Relaxed structures: Cd2HgS3

One point defect at a time was put into Cd2HgS3: S vacancy (site 1 of 6); Hg-on-S antisite (site 1 of 6); S vacancy (site 4 of 6). The perfect cell has 36 atoms. Its lattice was held, and the atoms relaxed.

A neutral S vacancy (site 1 of 6) in Cd2HgS3 (P3m1), 36-atom cell, relaxed in PBEsol (Quantum ESPRESSO):
35
Lattice="6.2136 3.5874 0 6.2136 -3.5874 0 0 0 -20.2209" pbc="T T T"
Cd 4.028 -2.277 -20.123
Cd 6.057 1.238 -20.123
S 8.162 -2.321 -17.697
S 3.989 -2.135 -17.56
S 5.915 1.2 -17.56
Hg 8.153 0.112 -16.975
Hg 12.264 0.058 -16.975
Hg 3.875 0.154 -16.214
S 6.272 -3.357 -14.358
S 8.115 -0.166 -14.358
Hg 2.879 0.729 -13.755
Hg 10.233 0.605 -13.461
Hg 6.664 1.597 -13.461
S 2.235 1.101 -11.211
S 4.255 -2.454 -10.969
S 6.324 1.129 -10.969
Cd 8.403 -0.131 -10.194
Cd 0.172 -0.037 -10.194
Cd 4.206 -0.037 -10.136
S 8.333 -0.053 -7.645
S 0.07 -0.015 -7.645
S 4.183 -0.023 -7.601
Cd 6.275 1.178 -6.786
Cd 10.402 1.151 -6.786
Cd 2.111 1.173 -6.71
S 8.237 -2.364 -4.178
S 6.194 1.224 -4.237
S 10.322 1.198 -4.237
Cd 4.122 0.012 -3.405
Cd 8.249 0.04 -3.319
Cd 12.375 0.011 -3.319
S 4.036 0.061 -0.869
S 8.172 0.093 -0.772
S 12.29 0.051 -0.772
Cd 8.187 -2.335 -0.003

A neutral Hg-on-S antisite (site 1 of 6) in Cd2HgS3 (P3m1), 36-atom cell, relaxed in PBEsol (Quantum ESPRESSO):
36
Lattice="6.2136 3.5874 0 6.2136 -3.5874 0 0 0 -20.2209" pbc="T T T"
S 10.218 1.205 -17.774
S 6.186 1.334 -17.779
S 8.104 -2.281 -17.689
Hg 4.019 0.124 -17.384
Hg 8.186 0.139 -16.71
Hg 12.256 0.059 -16.729
Hg 5.236 -0.684 -14.92
S 6.111 -3.448 -14.213
S 8.098 -0.253 -14.237
Hg 2.78 0.116 -13.483
Hg 6.573 1.497 -13.261
Hg 10.067 0.74 -13.133
S 8.248 -2.286 -10.984
S 6.203 1.258 -10.794
S 4.131 -2.341 -10.717
Cd 4.026 0.131 -10.079
Cd 6.298 -3.493 -10.019
Cd 8.253 -0.01 -9.961
S 6.184 -3.531 -7.493
S 4.109 0.061 -7.546
S 8.243 0.055 -7.449
Cd 8.264 -2.353 -6.697
Cd 4.115 -2.317 -6.718
Cd 6.155 1.253 -6.697
S 4.082 -2.31 -4.186
S 8.239 -2.34 -4.175
S 6.136 1.256 -4.17
Cd 6.152 -3.517 -3.41
Cd 8.225 0.061 -3.424
Cd 4.079 0.062 -3.325
S 6.137 -3.504 -0.883
S 8.196 0.047 -0.895
S 4.054 0.072 -0.792
Cd 10.259 1.222 -0.091
Cd 6.167 1.289 -0.097
Cd 8.172 -2.31 -0.008

A neutral S vacancy (site 4 of 6) in Cd2HgS3 (P3m1), 36-atom cell, relaxed in PBEsol (Quantum ESPRESSO):
{"group": "P31m", "cell": {"a": 7.175, "c": 20.221}, "sites": [["Cd", "1a", 0, 0, 0.6673], ["Cd", "1a", 0, 0, 0.9968], ["Cd", "2b", "1/3", "2/3", 0.0041], ["Cd", "2b", "1/3", "2/3", 0.6584], ["Cd", "3c", 0, 0.3244, 0.4912], ["Cd", "3c", 0, 0.3385, 0.8316], ["Hg", "1a", 0, 0, 0.3909], ["Hg", "2b", "1/3", "2/3", 0.3221], ["Hg", "3c", 0, 0.3243, 0.1743], ["S", "1a", 0, 0, 0.1227], ["S", "1a", 0, 0, 0.7918], ["S", "2b", "1/3", "2/3", 0.1304], ["S", "2b", "1/3", "2/3", 0.4555], ["S", "2b", "1/3", "2/3", 0.7853], ["S", "3c", 0, 0.3056, 0.3012], ["S", "3c", 0, 0.3256, 0.6175], ["S", "3c", 0, 0.3374, 0.9576]]}
